Relaxed structures: Ba2SiSe5

One point defect at a time was put into Ba2SiSe5: Se-on-Si antisite; Se vacancy (site 3 of 4). The perfect cell has 32 atoms. Its lattice was held, and the atoms relaxed.

Ba2SiSe5 (Cm), relaxed in r2SCAN:
{"group": "Cm", "cell": {"a": 8.689, "b": 10.551, "c": 6.815, "beta": 127.19}, "sites": [["Ba", "4b", 0.0011, 0.2419, 0.9936], ["Se", "2a", 0.2402, 0, 0.9315], ["Se", "2a", 0.2423, 0.5, 0.0449], ["Se", "2a", 0.2863, 0.5, 0.4239], ["Se", "4b", 0.4731, 0.1901, 0.4858], ["Si", "2a", 0.4787, 0, 0.3405]]}

A neutral Se-on-Si antisite in Ba2SiSe5 (Cm), 32-atom cell, relaxed in r2SCAN:
32
Lattice="0 10.5507 0 -0.2117 0 10.8664 8.5813 5.2754 5.2418" pbc="T T T"
Se 0.422 10.551 2.732
Se 1.728 3.245 2.753
Se 1.728 7.306 2.753
Si 2.512 5.275 3.355
Se 1.6 10.551 4.752
Ba 4.367 2.77 5.314
Ba 4.367 7.781 5.314
Se 2.214 5.275 5.638
Se 6.619 5.275 5.695
Se 6.682 10.551 5.69
Se 2.066 1.971 8.03
Se 2.066 8.579 8.03
Se 5.873 7.806 8.338
Se 5.873 13.295 8.338
Se 6.554 5.275 8.429
Se 0.538 5.275 8.534
Se 5.214 10.551 8.603
Si 2.682 10.551 8.862
Se 1.746 5.275 10.564
Ba 8.429 8.039 10.73
Ba 8.429 13.062 10.73
Ba -0.076 2.506 10.816
Ba -0.076 8.045 10.816
Se 5.996 10.551 10.81
Se 6.5 5.275 10.93
Se 2.295 10.551 11.087
Ba 4.109 2.89 11.189
Ba 4.109 7.661 11.189
Se 6.175 8.514 13.596
Se 6.175 12.588 13.596
Se 4.499 5.275 13.67
Si 6.814 10.551 14.355

A neutral Se-on-Si antisite in Ba2SiSe5 (Cm), 32-atom cell, relaxed in PBEsol:
32
Lattice="0 10.3484 0 -0.0151 0 10.7441 8.5034 5.1742 5.3366" pbc="T T T"
Se 0.504 10.348 2.642
Se 1.795 3.143 2.746
Se 1.795 7.205 2.746
Si 2.57 5.174 3.377
Se 1.652 10.348 4.703
Ba 4.354 2.698 5.342
Ba 4.354 7.651 5.342
Se 2.194 5.174 5.651
Se 6.533 5.174 5.737
Se 6.557 10.348 5.731
Se 2.142 1.976 7.925
Se 2.142 8.372 7.925
Se 5.912 7.691 8.327
Se 5.912 13.006 8.327
Se 6.552 5.174 8.433
Se 0.822 5.174 8.531
Se 5.313 10.348 8.584
Si 2.784 10.348 8.748
Ba 0.089 2.467 10.728
Se 1.835 5.174 10.672
Ba 0.089 7.881 10.728
Ba 8.405 7.859 10.727
Ba 8.405 12.838 10.727
Se 6.023 10.348 10.834
Se 6.491 5.174 10.949
Se 2.388 10.348 10.981
Ba 4.224 2.813 11.18
Ba 4.224 7.536 11.18
Se 6.36 8.299 13.52
Se 6.36 12.398 13.52
Se 4.792 5.174 13.67
Si 6.98 10.348 14.276

A neutral Se vacancy (site 3 of 4) in Ba2SiSe5 (Cm), 32-atom cell, relaxed in r2SCAN:
31
Lattice="0 10.5507 0 -0.2117 0 10.8664 8.5813 5.2754 5.2418" pbc="T T T"
Ba 0.025 2.568 0.02
Ba 0.025 7.982 0.02
Se 1.969 3.256 2.749
Se 1.969 7.295 2.749
Se 4.937 5.275 3.053
Si 2.606 5.275 3.512
Se 0.74 10.551 3.788
Se 6.183 5.275 5.073
Ba 4.333 7.888 5.43
Ba 4.333 13.213 5.43
Se 6.547 10.551 5.65
Se 2.234 5.275 5.744
Se 1.864 1.976 7.994
Se 1.864 8.575 7.994
Se 6.359 7.273 8.052
Se 6.359 13.829 8.052
Se 0.415 5.275 8.541
Se 4.816 10.551 8.462
Si 7.069 5.275 8.894
Si 2.476 10.551 8.874
Se 1.684 5.275 10.546
Se 6.007 10.551 10.509
Ba 4.16 2.735 10.709
Ba 4.16 7.816 10.709
Ba 8.438 8.038 10.671
Ba 8.438 13.063 10.671
Se 6.306 5.275 11.055
Se 2.06 10.551 11.096
Se 6.019 8.542 13.517
Se 6.019 12.56 13.517
Si 6.674 10.551 14.287

A neutral Se vacancy (site 3 of 4) in Ba2SiSe5 (Cm), 32-atom cell, relaxed in PBEsol:
31
Lattice="0 10.3484 0 -0.0151 0 10.7441 8.5034 5.1742 5.3366" pbc="T T T"
Ba 0 2.533 0
Ba 0 7.816 0
Se 2.023 3.138 2.724
Se 2.023 7.21 2.724
Se 4.997 5.174 3.151
Si 2.638 5.174 3.488
Se 0.833 10.348 3.712
Se 6.134 5.174 5.245
Ba 4.309 2.625 5.406
Ba 4.309 7.723 5.406
Se 2.199 5.174 5.72
Se 6.416 10.348 5.699
Se 1.984 1.983 7.93
Se 1.984 8.365 7.93
Se 6.37 7.182 8.054
Se 6.37 13.514 8.054
Se 0.668 5.174 8.517
Se 4.949 10.348 8.495
Si 2.594 10.348 8.815
Si 7.08 5.174 8.878
Se 1.818 5.174 10.6
Se 6.05 10.348 10.599
Ba 4.229 2.663 10.654
Ba 4.229 7.685 10.654
Ba 8.432 7.862 10.7
Ba 8.432 12.835 10.7
Se 2.144 10.348 11.039
Se 6.325 5.174 11.054
Se 6.197 8.326 13.432
Se 6.197 12.37 13.432
Si 6.825 10.348 14.217
